Relaxed structures: GaAlB2N4

In GaAlB2N4, every N atom was replaced by P, As or Sb. Each began in the structure of GaAlB2N4, and the atoms and the lattice relaxed within its symmetry.

GaAlB2N4 (Imm2), unstable to distortion according to a learned potential, relaxed in LDA (SIESTA):
{"group": "Imm2", "cell": {"a": 2.89, "b": 12.16, "c": 5.001}, "sites": [["Al", "2a", 0, 0, 0.6682], ["B", "4d", 0, 0.2506, 0.0007], ["Ga", "2b", 0, 0.5, 0.6639], ["N", "2a", 0, 0, 0.3396], ["N", "2b", 0, 0.5, 0.3252], ["N", "4d", 0, 0.2492, 0.6675]]}

GaAlB2P4 (Imm2), unstable to distortion according to a learned potential, relaxed in LDA (SIESTA):
{"group": "Imm2", "cell": {"a": 3.613, "b": 13.388, "c": 6.259}, "sites": [["Al", "2a", 0, 0, 0.6676], ["B", "4d", 0, 0.2501, 0.9992], ["Ga", "2b", 0, 0.5, 0.6673], ["P", "2a", 0, 0, 0.3329], ["P", "2b", 0, 0.5, 0.3353], ["P", "4d", 0, 0.2472, 0.6659]]}
